Relaxed structures: AgInS2

In AgInS2, every In atom was replaced by Al, Sc, Tl or Bi. Each began in the structure of AgInS2, and the atoms and the lattice relaxed within its symmetry.

AgInS2 (P-4m2), relaxed in BEEF-vdW (VASP):
{"group": "P-4m2", "cell": {"a": 4.082, "c": 6.201}, "sites": [["Ag", "1a", 0, 0, 0], ["In", "1c", 0.5, 0.5, 0.5], ["S", "2g", 0, 0.5, 0.261]]}

AgInS2 (P-4m2), relaxed in CAM-B3LYP (VASP):
{"group": "P-4m2", "cell": {"a": 4.024, "c": 6.154}, "sites": [["Ag", "1a", 0, 0, 0], ["In", "1c", 0.5, 0.5, 0.5], ["S", "2g", 0, 0.5, 0.2655]]}

AgInS2 (P-4m2), relaxed in vdW-DF (SIESTA):
{"group": "P-4m2", "cell": {"a": 4.148, "c": 6.322}, "sites": [["Ag", "1a", 0, 0, 0], ["In", "1c", 0.5, 0.5, 0.5], ["S", "2g", 0, 0.5, 0.2602]]}

AgAlS2 (P-4m2), relaxed in r2SCAN+SOC (our DFT code):
{"group": "P-4m2", "cell": {"a": 3.73, "c": 6.088}, "sites": [["Ag", "1a", 0, 0, 0], ["Al", "1c", 0.5, 0.5, 0.5], ["S", "2g", 0, 0.5, 0.2865]]}

AgAlS2 (P-4m2), relaxed in CAM-B3LYP (VASP):
{"group": "P-4m2", "cell": {"a": 3.739, "c": 6.15}, "sites": [["Ag", "1a", 0, 0, 0], ["Al", "1c", 0.5, 0.5, 0.5], ["S", "2g", 0, 0.5, 0.2905]]}

AgScS2 (P-4m2), relaxed in PBEsol (our DFT code):
{"group": "P-4m2", "cell": {"a": 4.101, "c": 5.502}, "sites": [["Ag", "1a", 0, 0, 0], ["S", "2g", 0, 0.5, 0.26], ["Sc", "1c", 0.5, 0.5, 0.5]]}

AgScS2 (P-4m2), relaxed in BEEF-vdW (VASP):
{"group": "P-4m2", "cell": {"a": 4.143, "c": 5.84}, "sites": [["Ag", "1a", 0, 0, 0], ["S", "2g", 0, 0.5, 0.2703], ["Sc", "1c", 0.5, 0.5, 0.5]]}

AgScS2 (P-4m2), relaxed in r2SCAN+SOC (our DFT code):
{"group": "P-4m2", "cell": {"a": 4.117, "c": 5.687}, "sites": [["Ag", "1a", 0, 0, 0], ["S", "2g", 0, 0.5, 0.2648], ["Sc", "1c", 0.5, 0.5, 0.5]]}

AgScS2 (P-4m2), relaxed in HSE06 (VASP):
{"group": "P-4m2", "cell": {"a": 4.121, "c": 5.74}, "sites": [["Ag", "1a", 0, 0, 0], ["S", "2g", 0, 0.5, 0.2674], ["Sc", "1c", 0.5, 0.5, 0.5]]}

AgScS2 (P-4m2), relaxed in CAM-B3LYP (VASP):
{"group": "P-4m2", "cell": {"a": 4.123, "c": 5.834}, "sites": [["Ag", "1a", 0, 0, 0], ["S", "2g", 0, 0.5, 0.2707], ["Sc", "1c", 0.5, 0.5, 0.5]]}

AgScS2 (P-4m2), relaxed in vdW-DF (SIESTA):
{"group": "P-4m2", "cell": {"a": 4.171, "c": 5.974}, "sites": [["Ag", "1a", 0, 0, 0], ["S", "2g", 0, 0.5, 0.2742], ["Sc", "1c", 0.5, 0.5, 0.5]]}

AgTlS2 (P-4m2), relaxed in r2SCAN (our DFT code):
{"group": "P-4m2", "cell": {"a": 4.134, "c": 6.012}, "sites": [["Ag", "1a", 0, 0, 0], ["S", "2g", 0, 0.5, 0.2447], ["Tl", "1c", 0.5, 0.5, 0.5]]}

AgTlS2 (P-4m2), relaxed in PBEsol (our DFT code):
{"group": "P-4m2", "cell": {"a": 4.122, "c": 5.861}, "sites": [["Ag", "1a", 0, 0, 0], ["S", "2g", 0, 0.5, 0.2379], ["Tl", "1c", 0.5, 0.5, 0.5]]}

AgTlS2 (P-4m2), relaxed in r2SCAN+SOC (our DFT code):
{"group": "P-4m2", "cell": {"a": 4.118, "c": 6.023}, "sites": [["Ag", "1a", 0, 0, 0], ["S", "2g", 0, 0.5, 0.2459], ["Tl", "1c", 0.5, 0.5, 0.5]]}

AgTlS2 (P-4m2), relaxed in HSE06 (VASP):
{"group": "P-4m2", "cell": {"a": 4.109, "c": 6.083}, "sites": [["Ag", "1a", 0, 0, 0], ["S", "2g", 0, 0.5, 0.2521], ["Tl", "1c", 0.5, 0.5, 0.5]]}

AgTlS2 (P-4m2), relaxed in CAM-B3LYP (VASP):
{"group": "P-4m2", "cell": {"a": 4.101, "c": 6.161}, "sites": [["Ag", "1a", 0, 0, 0], ["S", "2g", 0, 0.5, 0.2566], ["Tl", "1c", 0.5, 0.5, 0.5]]}

AgBiS2 (P-4m2), unstable to distortion according to a learned potential, relaxed in r2SCAN (our DFT code):
{"group": "P-4m2", "cell": {"a": 4.446, "c": 5.664}, "sites": [["Ag", "1a", 0, 0, 0], ["Bi", "1c", 0.5, 0.5, 0.5], ["S", "2g", 0, 0.5, 0.2251]]}

AgBiS2 (P-4m2), unstable to distortion according to a learned potential, relaxed in PBEsol (our DFT code):
{"group": "P-4m2", "cell": {"a": 4.404, "c": 5.554}, "sites": [["Ag", "1a", 0, 0, 0], ["Bi", "1c", 0.5, 0.5, 0.5], ["S", "2g", 0, 0.5, 0.217]]}

AgBiS2 (P-4m2), unstable to distortion according to a learned potential, relaxed in r2SCAN+SOC (our DFT code):
{"group": "P-4m2", "cell": {"a": 4.507, "c": 5.479}, "sites": [["Ag", "1a", 0, 0, 0], ["Bi", "1c", 0.5, 0.5, 0.5], ["S", "2g", 0, 0.5, 0.2197]]}

AgBiS2 (P-4m2), unstable to distortion according to a learned potential, relaxed in HSE06 (VASP):
{"group": "P-4m2", "cell": {"a": 4.426, "c": 5.78}, "sites": [["Ag", "1a", 0, 0, 0], ["Bi", "1c", 0.5, 0.5, 0.5], ["S", "2g", 0, 0.5, 0.2319]]}

AgBiS2 (P-4m2), unstable to distortion according to a learned potential, relaxed in CAM-B3LYP (VASP):
{"group": "P-4m2", "cell": {"a": 4.427, "c": 5.902}, "sites": [["Ag", "1a", 0, 0, 0], ["Bi", "1c", 0.5, 0.5, 0.5], ["S", "2g", 0, 0.5, 0.2367]]}

AgBiS2 (P-4m2), held on the lattice of AgInS2, relaxed in r2SCAN (our DFT code):
{"group": "P-4m2", "cell": {"a": 4.021, "c": 6.074}, "sites": [["Ag", "1a", 0, 0, 0], ["Bi", "1c", 0.5, 0.5, 0.5], ["S", "2g", 0, 0.5, 0.2219]]}

AgBiS2 (P-4m2), held on the lattice of AgInS2, relaxed in PBEsol (our DFT code):
{"group": "P-4m2", "cell": {"a": 4.012, "c": 5.918}, "sites": [["Ag", "1a", 0, 0, 0], ["Bi", "1c", 0.5, 0.5, 0.5], ["S", "2g", 0, 0.5, 0.2164]]}

AgBiS2 (P-4m2), held on the lattice of AgInS2, relaxed in r2SCAN+SOC (our DFT code):
{"group": "P-4m2", "cell": {"a": 4.02, "c": 6.071}, "sites": [["Ag", "1a", 0, 0, 0], ["Bi", "1c", 0.5, 0.5, 0.5], ["S", "2g", 0, 0.5, 0.2199]]}

AgBiS2 (P-4m2), held on the lattice of AgInS2, relaxed in HSE06 (VASP):
{"group": "P-4m2", "cell": {"a": 4.024, "c": 6.102}, "sites": [["Ag", "1a", 0, 0, 0], ["Bi", "1c", 0.5, 0.5, 0.5], ["S", "2g", 0, 0.5, 0.2256]]}

AgBiS2 (P-4m2), held on the lattice of AgInS2, relaxed in CAM-B3LYP (VASP):
{"group": "P-4m2", "cell": {"a": 4.023, "c": 6.157}, "sites": [["Ag", "1a", 0, 0, 0], ["Bi", "1c", 0.5, 0.5, 0.5], ["S", "2g", 0, 0.5, 0.2289]]}
